Trigonal TbCrTeO6 from first principles

The starting structure is Materials Project mp-1105332.

VASP relaxed the atoms and the lattice in PBE+U, with PBE PAW potentials (O, Cr_pv, Te, Tb_3), a 520 eV cutoff, Gaussian smearing of 0.05 eV, U = 3.7 eV on Cr d and 5×5×2 k-points along the computed cell's own vectors. r2SCAN was run once at that geometry, with no U, from the same starting spins. Its potential for Cr has the 3p shell in the core. The spins are collinear and spin–orbit coupling is left out, so no moment has an orbital part. An atom's moment is the part within a sphere round it, so the atoms' moments needn't add up to the cell's. In a test, such moments on V to Ni lay typically 0.2 to 0.4 μB from measured ordered moments. In a test, a search of spin orders like the one below ended with antiparallel spins for three in four known antiferromagnets, and with parallel ones for seven in eight ferromagnets.

Computing times, on virtual CPUs of a shared server
Method | k-points | Work | Runs | Total CPU time
PBE+U (VASP) | 5×5×2 | 1 cell of 18 atoms, relaxed | 3 | 21 min
r2SCAN (VASP) | 5×5×2 | 1 cell of 18 atoms, fixed geometry | 1 | 16 min
A total includes any relaxation, mostly from another method's geometry, and further runs for band edges, spin states, other properties or references, whose cells and meshes can differ.

The 4f electrons of Tb are frozen in the core, as in Tb³⁺, so no computed moment includes theirs. By Hund's rules the free ion has 9 μB, from spin and orbit together, and a crystal's field can lower that. The PBE+U formation energy is against the pure elements, each relaxed by the same method but with no U on Cr. It includes the fitted corrections of Wang et al. (2021) that the Materials Project uses: −0.687 eV for each O and −1.999 eV for each Cr. In a test on known compounds, such values lay typically 0.05 eV per atom from measured enthalpies, and over 0.18 in one case of ten. It doesn't show whether the crystal is stable against other compounds.

The crystal is trigonal, P-31c (No. 163), with a = 5.192 Å, c = 9.862 Å. These and the sites are of the conventional cell, and the computed one has 18 atoms.

Element | Site | Position | Spin moment in PBE+U, without the 4f electrons of Tb (μB) | Spin moment in r2SCAN, without the 4f electrons of Tb (μB)
O | 12i | 0.3655, 0.0097, 0.3600 | −0.01 | 0.00
Cr | 2c | 1/3, 2/3, 1/4 | 2.92 | 2.85
Te | 2d | 2/3, 1/3, 1/4 | 0.02 | 0.03
Tb | 2b | 0, 0, 0 | 0.01 | 0.01

Net spin moment of the 18-atom cell, without the 4f electrons of Tb: PBE+U gives 6.00 μB, r2SCAN gives 6.00 μB
Formation energy: PBE+U gives −2.543 eV/atom
Volume: PBE+U gives 12.79 Å³ per atom

In PBE+U the state given has parallel spins, and a gap at the computed k-points. Its spins started with sizes of 4 μB on Cr. The crystal was first relaxed from a start with parallel spins, and one other pattern of signs was then tried at that geometry. The first state is the one given. The other had antiparallel spins that cancel, and lay within 1 meV per atom of Cr of it, above or below. So small a difference leaves the true order open. The relaxation kept the symmetry of the atoms and their starting spins. Any distortions of under 0.02 Å were then averaged out.